Trigonal Hf3TiAl2C2 from first principles

The starting structure is that of TiNb3Al2C2 (P3m1), with Nb replaced by Hf.

How was it computed?
VASP relaxed the cell in r2SCAN, with PBE PAW potentials (C, Al, Ti_sv, Hf_pv), a 520 eV cutoff, Gaussian smearing of 0.1 eV. A copy was also relaxed with PBEsol (GPAW) and the machine-learned potential PET-MAD-S 1.6.

Computing times, on virtual CPUs of a shared server
Method | k-points | One run
r2SCAN (VASP) | 13×13×3 | not given
r2SCAN (GPAW) | 13×13×3 | 2.2 min on 8 CPUs
PBEsol (GPAW) | 13×13×3 | 2.7 min on 2 CPUs
LAK (VASP) | 13×13×3 | not given
PET-MAD-S 1.6 | n/a | under 1 s on 1 CPU
One run is the wall time to compute the 8-atom cell from scratch, at fixed geometry with those k-points, plus any analysis of its bands, orbitals and charges, which differs between methods.

The density of states is a broadened average over interpolated bands, and can be 20% or more from the value at the Fermi level itself. The formation energy's elemental references include diamond-cubic C. The k-mesh alone can make changes of about 3% in the density of states, so its trend here is hardly resolved.

What does the calculation predict?
Property | Method and value
Formation energy (eV/atom) | r2SCAN gives −0.798, PBEsol gives −0.712, PET-MAD-S 1.6 gives −0.786
Volume per atom (Å³) | r2SCAN gives 15.87, PBEsol gives 15.72, PET-MAD-S 1.6 gives 15.76
Bulk modulus (GPa) | PET-MAD-S 1.6 gives 132
Density of states at E_F (states/eV per atom) | r2SCAN gives 0.30, PBEsol gives 0.32

It has no band gap in r2SCAN, and the states at the Fermi level are mainly Hf d and Ti d.

What is known of its stability?
At 0 K, PET-MAD-S 1.6 finds no imaginary vibration in a supercell of 32 atoms.

Where are the atoms?
data_Hf3TiAl2C2
_symmetry_space_group_name_H-M 'P3m1'
_symmetry_Int_Tables_number 156
_cell_length_a 3.216
_cell_length_b 3.216
_cell_length_c 14.169
_cell_angle_alpha 90
_cell_angle_beta 90
_cell_angle_gamma 120
loop_
_atom_site_label
_atom_site_fract_x
_atom_site_fract_y
_atom_site_fract_z
C1 0.6667 0.3333 0.492
C2 0.6667 0.3333 0.0021
Al1 0.3333 0.6667 0.7475
Al2 0 0 0.2575
Ti1 0.3333 0.6667 0.4146
Hf1 0 0 0.5816
Hf2 0 0 0.9135
Hf3 0.3333 0.6667 0.0912